Relaxed structures: MgB2S4

In MgB2S4, a fraction x of the S atoms was replaced by Se. Every composition used one cell of 7 atoms with 4 of these sites, and the atoms and the lattice relaxed.

MgB2SeS3 (Cm), relaxed in PBEsol (our DFT code):
{"group": "Cm", "cell": {"a": 9.565, "b": 5.225, "c": 6.729, "beta": 133.14}, "sites": [["B", "4b", 0.0048, 0.2446, 0.5072], ["Mg", "2a", 0.4912, 0.5, 0.999], ["S", "2a", 0.1453, 0.5, 0.7906], ["S", "2a", 0.1475, 0, 0.4927], ["S", "2a", 0.3611, 0.5, 0.5195], ["Se", "2a", 0.3452, 0, 0.1839]]}

MgB2Se2S2 (Cm), relaxed in PBEsol (our DFT code):
{"group": "Cm", "cell": {"a": 9.833, "b": 5.302, "c": 6.944, "beta": 134.91}, "sites": [["B", "4b", 0.4927, 0.2499, 0.4903], ["Mg", "2a", 0.0016, 0, 0.017], ["S", "2a", 0.3487, 0, 0.4856], ["S", "2a", 0.3547, 0.5, 0.2071], ["Se", "2a", 0.1522, 0, 0.8128], ["Se", "2a", 0.1574, 0.5, 0.497]]}

MgB2Se2S2 (Cm), relaxed in LDA (GPAW):
{"group": "Cm", "cell": {"a": 9.695, "b": 5.259, "c": 6.845, "beta": 134.91}, "sites": [["B", "4b", 0.4925, 0.2499, 0.4901], ["Mg", "2a", 0.0016, 0, 0.0167], ["S", "2a", 0.3488, 0, 0.4888], ["S", "2a", 0.3519, 0.5, 0.2042], ["Se", "2a", 0.1552, 0, 0.8157], ["Se", "2a", 0.1575, 0.5, 0.4943]]}

MgB2Se3S (Cm), relaxed in PBEsol (our DFT code):
{"group": "Cm", "cell": {"a": 9.846, "b": 5.393, "c": 6.913, "beta": 133.5}, "sites": [["B", "4b", 0.4975, 0.2559, 0.5024], ["Mg", "2a", 0.4937, 0.5, 0.9856], ["S", "2a", 0.3611, 0.5, 0.513], ["Se", "2a", 0.1499, 0.5, 0.8104], ["Se", "2a", 0.1534, 0, 0.4919], ["Se", "2a", 0.3468, 0, 0.1943]]}
